Relaxed structures: SiGeO4

In SiGeO4, every Ge atom was replaced by C, Ti or Sn. Each began in the structure of SiGeO4, and the atoms and the lattice relaxed within its symmetry.

SiGeO4 (P21), relaxed in r2SCAN (VASP):
{"group": "P2_1", "cell": {"a": 4.951, "b": 8.37, "c": 5.098, "beta": 118.98}, "sites": [["Ge", "2a", 0.4451, 0.5626, 0.6728], ["O", "2a", 0.1299, 0.4385, 0.5791], ["O", "2a", 0.2523, 0.9966, 0.989], ["O", "2a", 0.3583, 0.7578, 0.7073], ["O", "2a", 0.4348, 0.0582, 0.5954], ["Si", "2a", 0.2303, 0.9364, 0.6766]]}

SiGeO4 (P21), relaxed in rSCAN (VASP):
{"group": "P2_1", "cell": {"a": 4.945, "b": 8.345, "c": 5.096, "beta": 118.96}, "sites": [["Ge", "2a", 0.2278, 0.4375, 0.6759], ["O", "2a", 0.1602, 0.9419, 0.5896], ["O", "2a", 0.2652, 0.5021, 0.0152], ["O", "2a", 0.3497, 0.2423, 0.7066], ["O", "2a", 0.4472, 0.5626, 0.5809], ["Si", "2a", 0.4462, 0.0637, 0.6734]]}

SiCO4 (P21), relaxed in r2SCAN (VASP):
{"group": "P2_1", "cell": {"a": 4.357, "b": 7.45, "c": 4.481, "beta": 119.03}, "sites": [["C", "2a", 0.4475, 0.5636, 0.6794], ["O", "2a", 0.1861, 0.438, 0.6138], ["O", "2a", 0.2549, 0.0144, 0.0223], ["O", "2a", 0.3382, 0.73, 0.7156], ["O", "2a", 0.4715, 0.0677, 0.5825], ["Si", "2a", 0.2283, 0.9362, 0.6707]]}

SiCO4 (P21), relaxed in PBEsol (GPAW):
{"group": "P2_1", "cell": {"a": 4.371, "b": 7.491, "c": 4.488, "beta": 119.1}, "sites": [["C", "2a", 0.4461, 0.5635, 0.682], ["O", "2a", 0.1892, 0.4367, 0.6203], ["O", "2a", 0.2536, 0.0162, 0.0214], ["O", "2a", 0.3329, 0.7281, 0.7183], ["O", "2a", 0.4769, 0.0686, 0.5822], ["Si", "2a", 0.229, 0.9368, 0.6679]]}

SiCO4 (P21), relaxed in rSCAN (VASP):
{"group": "P2_1", "cell": {"a": 4.346, "b": 7.431, "c": 4.472, "beta": 119.01}, "sites": [["C", "2a", 0.4482, 0.5636, 0.6793], ["O", "2a", 0.1869, 0.4378, 0.6135], ["O", "2a", 0.2543, 0.0144, 0.0225], ["O", "2a", 0.3384, 0.7299, 0.7157], ["O", "2a", 0.4707, 0.068, 0.5824], ["Si", "2a", 0.2277, 0.9362, 0.6709]]}

TiSiO4 (P21), relaxed in r2SCAN (VASP):
{"group": "P2_1", "cell": {"a": 5.588, "b": 9.105, "c": 5.588, "beta": 119.99}, "sites": [["O", "2a", 0.0159, 0.004, 0.5081], ["O", "2a", 0.3333, 0.2401, 0.6667], ["O", "2a", 0.4889, 0.0028, 0.5079], ["O", "2a", 0.4891, 0.0028, 0.9811], ["Si", "2a", 0.3318, 0.0624, 0.666], ["Ti", "2a", 0.3348, 0.4379, 0.6674]]}

TiSiO4 (started in P21), relaxed in PBEsol (GPAW) (doubtful: it relaxed to a cell whose proportions differ from the given one's by over 8%):
{"group": "Cmc2_1", "cell": {"a": 5.61, "b": 9.715, "c": 9.146}, "sites": [["O", "4a", 0, 0.3333, 0.2589], ["O", "4a", 0, 0.4932, 0.4961], ["O", "8b", 0.2379, 0.2553, 0.4976], ["Si", "4a", 0, 0.3342, 0.4376], ["Ti", "4a", 0, 0.3324, 0.0622]]}

TiSiO4 (P21), relaxed in rSCAN (VASP):
{"group": "P2_1", "cell": {"a": 5.58, "b": 9.093, "c": 5.58, "beta": 119.99}, "sites": [["O", "2a", 0.0169, 0.0037, 0.5085], ["O", "2a", 0.3333, 0.2401, 0.6667], ["O", "2a", 0.4899, 0.003, 0.5082], ["O", "2a", 0.49, 0.003, 0.9814], ["Si", "2a", 0.3326, 0.0624, 0.6662], ["Ti", "2a", 0.334, 0.4378, 0.6671]]}

SnSiO4 (P21), relaxed in r2SCAN (VASP):
{"group": "P2_1", "cell": {"a": 5.24, "b": 8.762, "c": 5.275, "beta": 118.13}, "sites": [["O", "2a", 0.0938, 0.4383, 0.5447], ["O", "2a", 0.2556, 0.9766, 0.0085], ["O", "2a", 0.3788, 0.7722, 0.7015], ["O", "2a", 0.4328, 0.0653, 0.6422], ["Si", "2a", 0.2421, 0.9364, 0.7018], ["Sn", "2a", 0.4337, 0.5612, 0.6434]]}

SnSiO4 (P21), relaxed in rSCAN (VASP):
{"group": "P2_1", "cell": {"a": 5.239, "b": 8.769, "c": 5.283, "beta": 118.29}, "sites": [["O", "2a", 0.0952, 0.4382, 0.5483], ["O", "2a", 0.2548, 0.9783, 0.0034], ["O", "2a", 0.3765, 0.7719, 0.7011], ["O", "2a", 0.4316, 0.0639, 0.6371], ["Si", "2a", 0.2409, 0.9364, 0.6981], ["Sn", "2a", 0.4346, 0.5613, 0.647]]}

TiSiO4 (P21), held on the lattice of SiGeO4, relaxed in r2SCAN (VASP):
{"group": "P2_1", "cell": {"a": 4.951, "b": 8.368, "c": 5.097, "beta": 118.94}, "sites": [["O", "2a", 0.1665, 0.4297, 0.5822], ["O", "2a", 0.2003, 0.9913, 0.9835], ["O", "2a", 0.3485, 0.762, 0.7094], ["O", "2a", 0.3888, 0.0645, 0.5988], ["Si", "2a", 0.192, 0.935, 0.6752], ["Ti", "2a", 0.4813, 0.5674, 0.6762]]}

TiSiO4 (P21), held on the lattice of SiGeO4, relaxed in PBEsol (GPAW):
{"group": "P2_1", "cell": {"a": 4.965, "b": 8.461, "c": 5.096, "beta": 119.11}, "sites": [["O", "2a", 0.1614, 0.4318, 0.5926], ["O", "2a", 0.2019, 0.9931, 0.9819], ["O", "2a", 0.3507, 0.7609, 0.712], ["O", "2a", 0.4039, 0.0622, 0.6023], ["Si", "2a", 0.198, 0.9353, 0.6734], ["Ti", "2a", 0.4754, 0.5667, 0.6788]]}

TiSiO4 (P21), held on the lattice of SiGeO4, relaxed in rSCAN (VASP):
{"group": "P2_1", "cell": {"a": 4.952, "b": 8.359, "c": 5.093, "beta": 118.95}, "sites": [["O", "2a", 0.2063, 0.9365, 0.5942], ["O", "2a", 0.2215, 0.5073, 0.0218], ["O", "2a", 0.3608, 0.2381, 0.7085], ["O", "2a", 0.4192, 0.5703, 0.5864], ["Si", "2a", 0.4803, 0.0649, 0.6715], ["Ti", "2a", 0.1974, 0.4329, 0.6793]]}
